Tetragonal WCo2Al3 from first principles

WCo2Al3 was modelled from RuCo2Al3 (P4/mmm) by replacing Ru by W.

How was it computed?
VASP relaxed the cell in r2SCAN, with PBE PAW potentials (Al, Co, W_sv), a 450 eV cutoff, Gaussian smearing of 0.1 eV. A copy was also relaxed with PBEsol (VASP) and the machine-learned potential PET-OMAD-S.

Computing times, on virtual CPUs of a shared Intel Xeon server
Method | k-points | One run
r2SCAN (VASP) | 13×13×4 | not given
PBEsol (VASP) | 13×13×4 | not given
MS-PBEl (VASP) | 13×13×4 | not given
PET-OMAD-S | n/a | under 1 s on 1 CPU
PBEsol+DMFT (w2dynamics) | 16×16×6 | 4.5 min on 8 CPUs
One run is the wall time to compute the 6-atom cell from scratch, at fixed geometry with those k-points, plus any analysis of its bands, orbitals and charges, which differs between methods. DMFT's k-points and times are for primitive cells, which can have fewer atoms, and one run covers its bands and all the iterations of its loop.

r2SCAN: r2SCAN wasn't tried, as PBEsol gave no value, with this reason: “The thermal expansion follows from the elastic constants, which in this metal change too much with the k-mesh or smearing.” The properties listed below are for a state with no moment on Co. The density of states is a broadened average over interpolated bands, and can be 20% or more from the value at the Fermi level itself.

Where are the atoms?
The crystal is tetragonal (P4/mmm). Its primitive cell in POSCAR format:
WCo2Al3
1.0
2.7885 0 0
0 2.7885 0
0 0 9.6771
Al Co W
3 2 1
Direct
0.5 0.5 0.5
0.5 0.5 0.2045
0.5 0.5 0.7955
0 0 0.3496
0 0 0.6504
0 0 0

What is known of its stability?
At 0 K, PBEsol finds no imaginary vibration at the zone centre.

What does the calculation predict?
Property | Method and value
Formation energy (eV/atom) | r2SCAN gives −0.335, PBEsol gives −0.371
Volume per atom (Å³) | r2SCAN gives 12.54, PBEsol gives 12.55, PET-OMAD-S gives 12.50
Bulk modulus (GPa) | PBEsol gives 197, PET-OMAD-S gives 187
Density of states at E_F (states/eV per atom) | r2SCAN gives 0.60, PBEsol gives 0.55
Shear modulus (GPa) | PBEsol gives 92, PET-OMAD-S gives 91

It has no band gap in r2SCAN, and the states at the Fermi level are mainly Co d and W d. The hybrid HSE06 in the program VASP has no result, as it failed a test of convergence. Dynamical mean-field theory (PBEsol+DMFT in w2dynamics; U = 7.3 eV and J = 0.88 eV on Co d) describes the paramagnet at 600 K. Such results depend on U and J. The paramagnet is a Fermi liquid. It has a mass enhancement of 1.4 and no large unscreened d moment.